Relaxed structures: Mg2PtSi

In Mg2PtSi, one Pt atom in 8 was replaced by Fe, Ni or Cu. All runs used one cell of 32 atoms, in which the atoms and the lattice relaxed.

Fe substituting for Pt in Mg2PtSi (P63/mmc), 1 in 8, relaxed in LDA (VASP):
{"group": "P-6m2", "cell": {"a": 8.424, "c": 8.444}, "sites": [["Fe", "1a", 0, 0, 0], ["Mg", "2g", 0, 0, 0.3301], ["Mg", "2h", "1/3", "2/3", 0.1628], ["Mg", "6n", 0.329, 0.1645, 0.1659], ["Mg", "6n", 0.5002, 0.0003, 0.3331], ["Pt", "1d", "1/3", "2/3", 0.5], ["Pt", "3j", 0.0008, 0.5004, 0], ["Pt", "3k", 0.3338, 0.1669, 0.5], ["Si", "1e", "2/3", "1/3", 0], ["Si", "1f", "2/3", "1/3", 0.5], ["Si", "3j", 0.156, 0.312, 0], ["Si", "3k", 0.1663, 0.3326, 0.5]]}

Ni substituting for Pt in Mg2PtSi (P63/mmc), 1 in 8, relaxed in LDA (VASP):
{"group": "P-6m2", "cell": {"a": 8.45, "c": 8.391}, "sites": [["Mg", "2g", 0, 0, 0.1691], ["Mg", "2h", "1/3", "2/3", 0.3362], ["Mg", "6n", 0.3313, 0.1657, 0.3341], ["Mg", "6n", 0.5001, 0.0003, 0.1674], ["Ni", "1b", 0, 0, 0.5], ["Pt", "1c", "1/3", "2/3", 0], ["Pt", "3j", 0.3325, 0.1663, 0], ["Pt", "3k", 0.0001, 0.5001, 0.5], ["Si", "1e", "2/3", "1/3", 0], ["Si", "1f", "2/3", "1/3", 0.5], ["Si", "3j", 0.1666, 0.3332, 0], ["Si", "3k", 0.1606, 0.3211, 0.5]]}

Cu substituting for Pt in Mg2PtSi (P63/mmc), 1 in 8, relaxed in LDA (VASP):
{"group": "P-6m2", "cell": {"a": 8.477, "c": 8.397}, "sites": [["Cu", "1a", 0, 0, 0], ["Mg", "2g", 0, 0, 0.3336], ["Mg", "2h", "1/3", "2/3", 0.1655], ["Mg", "6n", 0.3344, 0.1672, 0.1676], ["Mg", "6n", 0.5001, 0.0001, 0.3339], ["Pt", "1d", "1/3", "2/3", 0.5], ["Pt", "3j", 0.5007, 0.0014, 0], ["Pt", "3k", 0.3317, 0.1659, 0.5], ["Si", "1e", "2/3", "1/3", 0], ["Si", "1f", "2/3", "1/3", 0.5], ["Si", "3j", 0.164, 0.328, 0], ["Si", "3k", 0.1666, 0.3332, 0.5]]}
